Relaxed structures: SiO2

A uniaxial stress strained SiO2 along [100]. Positive strain is tensile. The atoms and the rest of the lattice relaxed, so that the only stress is the imposed one.

SiO2 (C2221), relaxed in SCAN+rVV10 (VASP):
{"group": "C222_1", "cell": {"a": 4.854, "b": 8.804, "c": 8.067}, "sites": [["O", "4a", 0.2145, 0, 0.5], ["O", "4b", 0, 0.1523, 0.75], ["O", "8c", 0.1388, 0.2188, 0.0564], ["Si", "8c", 0.1079, 0.1633, 0.5631]]}

SiO2 (C2221), -0.8% uniaxial strain along [100], relaxed in HSE06 (our DFT code):
{"group": "C222_1", "cell": {"a": 4.99, "b": 8.86, "c": 8.32}, "sites": [["O", "4a", 0.1637, 0, 0.5], ["O", "4b", 0, 0.1566, 0.75], ["O", "8c", 0.1811, 0.2197, 0.0402], ["Si", "8c", 0.0737, 0.1643, 0.5628]]}

SiO2 (C2221), -0.8% uniaxial strain along [100], relaxed in PBEsol (our DFT code):
{"group": "C222_1", "cell": {"a": 4.95, "b": 8.845, "c": 8.29}, "sites": [["O", "4a", 0.1864, 0, 0.5], ["O", "4b", 0, 0.154, 0.75], ["O", "8c", 0.1704, 0.2163, 0.0463], ["Si", "8c", 0.0843, 0.1637, 0.5629]]}

SiO2 (C2221), -0.8% uniaxial strain along [100], relaxed in r2SCAN (our DFT code):
{"group": "C222_1", "cell": {"a": 4.894, "b": 8.824, "c": 8.182}, "sites": [["O", "4a", 0.199, 0, 0.5], ["O", "4b", 0, 0.1529, 0.75], ["O", "8c", 0.1555, 0.2177, 0.0509], ["Si", "8c", 0.0953, 0.1634, 0.563]]}

SiO2 (C2221), -0.8% uniaxial strain along [100], relaxed in SCAN+rVV10 (VASP):
{"group": "C222_1", "cell": {"a": 4.815, "b": 8.802, "c": 8.064}, "sites": [["O", "4a", 0.2203, 0, 0.5], ["O", "4b", 0, 0.1507, 0.75], ["O", "8c", 0.1382, 0.2174, 0.0574], ["Si", "8c", 0.1096, 0.1627, 0.5633]]}

SiO2 (C2221), +0.8% uniaxial strain along [100], relaxed in HSE06 (our DFT code):
{"group": "C222_1", "cell": {"a": 5.07, "b": 8.849, "c": 8.386}, "sites": [["O", "4a", 0.1425, 0, 0.5], ["O", "4b", 0, 0.1596, 0.75], ["O", "8c", 0.1986, 0.2202, 0.0328], ["Si", "8c", 0.0598, 0.1653, 0.5626]]}

SiO2 (C2221), +0.8% uniaxial strain along [100], relaxed in PBEsol (our DFT code):
{"group": "C222_1", "cell": {"a": 5.03, "b": 8.846, "c": 8.336}, "sites": [["O", "4a", 0.1693, 0, 0.5], ["O", "4b", 0, 0.157, 0.75], ["O", "8c", 0.1804, 0.218, 0.0414], ["Si", "8c", 0.075, 0.1648, 0.5626]]}

SiO2 (C2221), +0.8% uniaxial strain along [100], relaxed in r2SCAN (our DFT code):
{"group": "C222_1", "cell": {"a": 4.973, "b": 8.816, "c": 8.238}, "sites": [["O", "4a", 0.1823, 0, 0.5], ["O", "4b", 0, 0.1557, 0.75], ["O", "8c", 0.1671, 0.2187, 0.0459], ["Si", "8c", 0.0853, 0.1644, 0.5627]]}

SiO2 (C2221), +0.8% uniaxial strain along [100], relaxed in SCAN+rVV10 (VASP):
{"group": "C222_1", "cell": {"a": 4.892, "b": 8.801, "c": 8.079}, "sites": [["O", "4a", 0.2085, 0, 0.5], ["O", "4b", 0, 0.1536, 0.75], ["O", "8c", 0.1415, 0.2196, 0.0549], ["Si", "8c", 0.1051, 0.1638, 0.5629]]}

SiO2 (C2221), +1.6% uniaxial strain along [100], relaxed in HSE06 (our DFT code):
{"group": "C222_1", "cell": {"a": 5.11, "b": 8.846, "c": 8.419}, "sites": [["O", "4a", 0.1304, 0, 0], ["O", "4b", 0, 0.1612, 0.25], ["O", "8c", 0.2085, 0.2206, 0.5285], ["Si", "8c", 0.0518, 0.1658, 0.0624]]}

SiO2 (C2221), +1.6% uniaxial strain along [100], relaxed in PBEsol (our DFT code):
{"group": "C222_1", "cell": {"a": 5.07, "b": 8.846, "c": 8.36}, "sites": [["O", "4a", 0.16, 0, 0.5], ["O", "4b", 0, 0.1585, 0.75], ["O", "8c", 0.1864, 0.2188, 0.0386], ["Si", "8c", 0.0697, 0.1653, 0.5624]]}

SiO2 (C2221), +1.6% uniaxial strain along [100], relaxed in r2SCAN (our DFT code):
{"group": "C222_1", "cell": {"a": 5.013, "b": 8.813, "c": 8.269}, "sites": [["O", "4a", 0.1732, 0, 0.5], ["O", "4b", 0, 0.1571, 0.75], ["O", "8c", 0.1737, 0.2191, 0.043], ["Si", "8c", 0.0797, 0.1648, 0.5625]]}

SiO2 (C2221), +1.6% uniaxial strain along [100], relaxed in SCAN+rVV10 (VASP):
{"group": "C222_1", "cell": {"a": 4.931, "b": 8.794, "c": 8.139}, "sites": [["O", "4a", 0.197, 0, 0.5], ["O", "4b", 0, 0.1547, 0.75], ["O", "8c", 0.1527, 0.2192, 0.0511], ["Si", "8c", 0.0963, 0.1642, 0.5627]]}

SiO2 (C2221), +1.6% uniaxial strain along [100], other dimensions held, relaxed in HSE06 (our DFT code):
{"group": "C222_1", "cell": {"a": 5.11, "b": 8.857, "c": 8.348}, "sites": [["O", "4a", 0.1396, 0, 0.5], ["O", "4b", 0, 0.1611, 0.75], ["O", "8c", 0.193, 0.2231, 0.0338], ["Si", "8c", 0.0618, 0.1659, 0.5621]]}

SiO2 (C2221), +1.6% uniaxial strain along [100], other dimensions held, relaxed in PBEsol (our DFT code):
{"group": "C222_1", "cell": {"a": 5.07, "b": 8.841, "c": 8.322}, "sites": [["O", "4a", 0.1643, 0, 0.5], ["O", "4b", 0, 0.1584, 0.75], ["O", "8c", 0.1817, 0.2191, 0.0404], ["Si", "8c", 0.0732, 0.1653, 0.5622]]}

SiO2 (C2221), +1.6% uniaxial strain along [100], other dimensions held, relaxed in r2SCAN (our DFT code):
{"group": "C222_1", "cell": {"a": 5.013, "b": 8.818, "c": 8.21}, "sites": [["O", "4a", 0.1785, 0, 0.5], ["O", "4b", 0, 0.1572, 0.75], ["O", "8c", 0.1651, 0.2205, 0.0459], ["Si", "8c", 0.0854, 0.165, 0.5623]]}

SiO2 (C2221), +1.6% uniaxial strain along [100], other dimensions held, relaxed in SCAN+rVV10 (VASP):
{"group": "C222_1", "cell": {"a": 4.931, "b": 8.801, "c": 8.067}, "sites": [["O", "4a", 0.2029, 0, 0.5], ["O", "4b", 0, 0.1549, 0.75], ["O", "8c", 0.1435, 0.2207, 0.054], ["Si", "8c", 0.1028, 0.1643, 0.5625]]}
